Relaxed structures: La3GaO

Films of La3GaO were cut with (010) or (110) faces. Each has the bulk's composition, and bare surfaces. Indices refer to the conventional cell of the ordered crystal (C2/m). The in-plane lattice was held at the bulk's, and all atoms relaxed.

La3GaO (C2/m), relaxed in r2SCAN+D3(BJ)-ATM:
{"group": "C2/m", "cell": {"a": 13.555, "b": 4.413, "c": 9.652, "beta": 99.34}, "sites": [["Ga", "4i", 0.0986, 0.5, 0.5712], ["La", "4i", 0.0368, 0, 0.3319], ["La", "4i", 0.143, 0.5, 0.9379], ["La", "4i", 0.2485, 0.5, 0.3305], ["O", "4i", 0.2063, 0, 0.9015]]}

The (010) surface of La3GaO (C2/m), 8.7 Å film, relaxed in r2SCAN:
40
Lattice="9.6907 -0.0148 0 -2.1248 13.6031 0 0 0 19.522" pbc="T T F"
La 2.626 3.335 6.295
La 4.94 10.253 6.295
La 5.262 6.219 6.358
La 2.304 7.369 6.358
O 0.396 3.588 6.625
O 7.17 10 6.625
Ga 5.272 1.247 6.701
La 8.667 1.823 6.718
La -1.101 11.766 6.718
Ga 2.294 12.341 6.701
Ga 3.267 5.422 8.481
Ga 4.299 8.166 8.481
La -0.125 4.808 8.57
La 7.691 8.78 8.57
O 8.272 2.736 8.739
La 5.863 3.32 8.715
La 1.703 10.268 8.715
O -0.706 10.852 8.739
La 2.994 0.525 8.802
La 4.572 13.063 8.802
La 5.634 6.262 10.72
La 1.932 7.327 10.72
La 2.765 3.466 10.807
O 0.356 4.051 10.783
O 7.209 9.537 10.783
La 4.801 10.122 10.807
Ga 5.361 1.364 11.041
La 8.754 1.979 10.952
La -1.188 11.61 10.952
Ga 2.205 12.224 11.041
La -0.039 4.964 12.804
Ga 3.356 5.539 12.821
Ga 4.21 8.049 12.821
La 7.605 8.624 12.804
O 8.232 3.199 12.897
O -0.666 10.389 12.897
La 3.366 0.567 13.164
La 6.002 3.452 13.227
La 1.564 10.136 13.227
La 4.2 13.021 13.164

The (010) surface of La3GaO (C2/m), 8.7 Å film, relaxed in PBEsol:
40
Lattice="9.5254 0.0036 0 -2.0632 13.2573 0 0 0 19.522" pbc="T T F"
La 2.585 3.278 6.319
La 4.877 9.983 6.319
La 5.273 6.008 6.45
La 2.19 7.253 6.45
O 0.38 3.494 6.639
O 7.082 9.767 6.639
Ga 5.178 1.244 6.733
Ga 2.284 12.017 6.733
La 8.504 1.767 6.757
La -1.042 11.494 6.757
Ga 3.206 5.318 8.501
Ga 4.256 7.943 8.501
La -0.114 4.708 8.583
La 7.576 8.553 8.583
La 5.767 3.291 8.745
La 1.695 9.97 8.745
La 2.934 0.573 8.817
O 8.16 2.673 8.755
O -0.698 10.588 8.755
La 4.529 12.688 8.817
La 5.56 6.06 10.705
La 1.902 7.201 10.705
La 2.726 3.341 10.777
O 0.333 3.959 10.767
O 7.129 9.302 10.767
La 4.736 9.92 10.777
La 8.608 1.925 10.939
La -1.145 11.336 10.939
Ga 5.287 1.314 11.021
Ga 2.175 11.947 11.021
La -0.01 4.866 12.765
Ga 3.316 5.388 12.789
Ga 4.147 7.873 12.789
La 7.473 8.395 12.765
O 8.114 3.138 12.883
O -0.652 10.123 12.883
La 3.221 0.624 13.072
La 4.241 12.637 13.072
La 5.909 3.354 13.203
La 1.553 9.907 13.203

The (010) surface of La3GaO (C2/m), 8.7 Å film, relaxed in r2SCAN+D3(BJ)-ATM:
40
Lattice="9.6494 -0.0362 0 -2.1461 13.385 0 0 0 19.522" pbc="T T F"
La 2.604 3.266 6.274
La 5.233 6.097 6.334
La 2.271 7.251 6.334
La 4.899 10.083 6.274
O 0.383 3.552 6.615
O 7.121 9.797 6.615
Ga 5.248 1.231 6.678
La 8.606 1.773 6.695
La -1.102 11.576 6.695
Ga 2.255 12.117 6.678
Ga 3.244 5.337 8.483
Ga 4.26 8.012 8.483
La -0.127 4.751 8.574
La 7.63 8.598 8.574
O 8.227 2.654 8.735
La 5.833 3.274 8.715
La 1.671 10.074 8.715
O -0.724 10.695 8.735
La 2.974 0.5 8.793
La 4.53 12.849 8.793
La 5.603 6.156 10.729
La 1.901 7.192 10.729
La 2.744 3.382 10.807
O 0.349 4.002 10.787
O 7.154 9.347 10.787
La 4.76 9.967 10.807
La 8.703 1.905 10.948
La -1.2 11.443 10.948
Ga 5.333 1.32 11.039
Ga 2.171 12.029 11.039
La -0.029 4.884 12.827
Ga 3.328 5.425 12.844
Ga 4.175 7.924 12.844
La 7.533 8.465 12.827
O 8.194 3.105 12.907
O -0.69 10.244 12.907
La 3.344 0.559 13.188
La 5.972 3.391 13.248
La 1.531 9.958 13.248
La 4.16 12.79 13.188

The (110) surface of La3GaO (C2/m), 12.4 Å film, relaxed in r2SCAN:
30
Lattice="9.6907 -0.0141 0 -1.0624 7.1516 0 0 0 25.0492" pbc="T T F"
La 5.156 6.782 6.66
La 2.673 3.796 7.082
O 0.478 4.195 7.423
Ga 5.525 2.289 7.717
La 8.869 2.478 8.116
Ga 3.246 6.238 8.799
La -0.02 5.905 8.98
La 5.968 4.656 9.541
O 8.351 4.012 9.697
La 3.329 1.81 9.998
La 6.552 0.865 10.472
O 0.366 5.788 11.32
La 2.697 5.28 11.648
La 8.802 3.895 12.06
Ga 5.324 3.246 12.172
Ga 4.36 0.907 12.877
La 0.883 0.258 12.99
La 5.925 6.024 13.401
O 8.257 5.516 13.729
La 3.132 3.288 14.577
La 6.356 2.343 15.051
O 1.334 0.141 15.352
La 2.654 6.648 15.508
La 8.642 5.399 16.07
Ga 5.376 5.066 16.25
La 0.816 1.675 16.933
Ga 4.16 1.864 17.332
O 8.144 7.109 17.627
La 7.012 0.356 17.968
La 3.466 4.522 18.389

The (110) surface of La3GaO (C2/m), 12.4 Å film, relaxed in PBEsol:
30
Lattice="9.5254 0.0034 0 -1.0316 6.9757 0 0 0 25.0492" pbc="T T F"
La 5.323 6.455 6.762
La 2.675 3.706 7.241
O 0.491 4.101 7.471
Ga 5.368 2.007 7.923
La 8.647 2.441 8.119
Ga 3.201 6.313 8.743
La -0.052 5.8 9.003
La 5.8 4.533 9.565
O 8.19 3.954 9.686
La 3.126 1.795 10.176
La 6.506 0.735 10.571
O 0.34 5.68 11.299
La 2.676 5.137 11.578
La 8.629 3.821 12.024
Ga 5.265 3.184 12.166
Ga 4.262 0.885 12.883
La 0.898 0.248 13.025
La 5.82 5.908 13.471
O 8.155 5.365 13.75
La 3.021 3.334 14.478
La 6.401 2.274 14.874
O 1.337 0.115 15.363
La 2.695 6.512 15.484
La 8.547 5.244 16.046
Ga 5.294 4.731 16.306
La 0.88 1.628 16.93
Ga 4.159 2.062 17.126
O 8.004 6.944 17.578
La 6.852 0.363 17.808
La 3.172 4.59 18.287

The (110) surface of La3GaO (C2/m), 12.4 Å film, relaxed in r2SCAN+D3(BJ)-ATM:
30
Lattice="9.6494 -0.0344 0 -1.073 7.0471 0 0 0 25.0492" pbc="T T F"
La 5.145 6.582 6.647
La 2.643 3.674 7.081
O 0.456 4.1 7.413
Ga 5.48 2.175 7.735
La 8.803 2.368 8.113
Ga 3.222 6.13 8.793
La -0.033 5.805 8.973
La 5.93 4.563 9.533
O 8.297 3.898 9.702
La 3.27 1.75 10.029
La 6.532 0.821 10.478
O 0.355 5.71 11.31
La 2.67 5.154 11.646
La 8.745 3.799 12.059
Ga 5.306 3.19 12.17
Ga 4.328 0.88 12.879
La 0.889 0.272 12.99
La 5.891 5.964 13.403
O 8.206 5.408 13.739
La 3.103 3.25 14.571
La 6.364 2.32 15.02
O 1.337 0.172 15.347
La 2.632 6.555 15.516
La 8.594 5.312 16.076
Ga 5.34 4.988 16.256
La 0.831 1.702 16.937
Ga 4.155 1.895 17.314
O 9.179 -0.03 17.637
La 6.992 0.396 17.968
La 3.417 4.535 18.402
